Orthorhombic CaZrTe3 from first principles

This crystal was modelled from BaHfTe3 (Pnma; itself made from BaZrS3 by substitution) by replacing Ba by Ca, then replacing Hf by Zr.

We optimised the atoms and lattice with plane-wave PBEsol in Quantum ESPRESSO, keeping the symmetry. We then ran the hybrid HSE06 (VASP) and r2SCAN (VASP) on the result. For comparison we relaxed it with the machine-learned potential PET-MAD-S 1.6.

Computing times, on virtual CPUs of a shared server
Method | k-points | One run
PBEsol (Quantum ESPRESSO) | 3×2×3 | 3.5 min on 8 CPUs
r2SCAN (VASP) | 3×2×3 | not given
HSE06 (VASP) | 2×1×2 | not given
PET-MAD-S 1.6 | n/a | under 1 s on 1 CPU
One run is the wall time to compute the 20-atom cell from scratch, at fixed geometry with those k-points, plus any analysis of its bands, orbitals and charges, which differs between methods.

Spin-orbit coupling is left out of the properties listed below, though the crystal holds Te. A review of the runs doubts the band gap from PBEsol (Quantum ESPRESSO), as a threshold in the analysis may have set a very small gap to zero, or decided whether a gap counts as direct.

Band gap (eV): PBEsol gives 0.00, HSE06 gives 0.45, r2SCAN gives 0.26
Formation energy (eV/atom): PBEsol gives −1.094, PET-MAD-S 1.6 gives −1.316
Volume per atom (Å³): PBEsol gives 29.77, PET-MAD-S 1.6 gives 31.25
Bulk modulus (GPa): PET-MAD-S 1.6 gives 44

It has no band gap in PBEsol.

At 0 K, PET-MAD-S 1.6 finds a vibration that is very soft or unstable.

Orthorhombic, Pnma (No. 62), with a = 7.823 Å, b = 10.638 Å, c = 7.154 Å
Te 4c (0.023, 3/4, 0.355), 8d (0.324, 0.0655, 0.339)
Ca 4c (0.124, 1/4, 0.053)
Zr 4b (0, 0, 1/2)

Ca has 6 Te at 3.10 to 3.24 Å; Zr has 6 Te at 2.86 to 2.87 Å.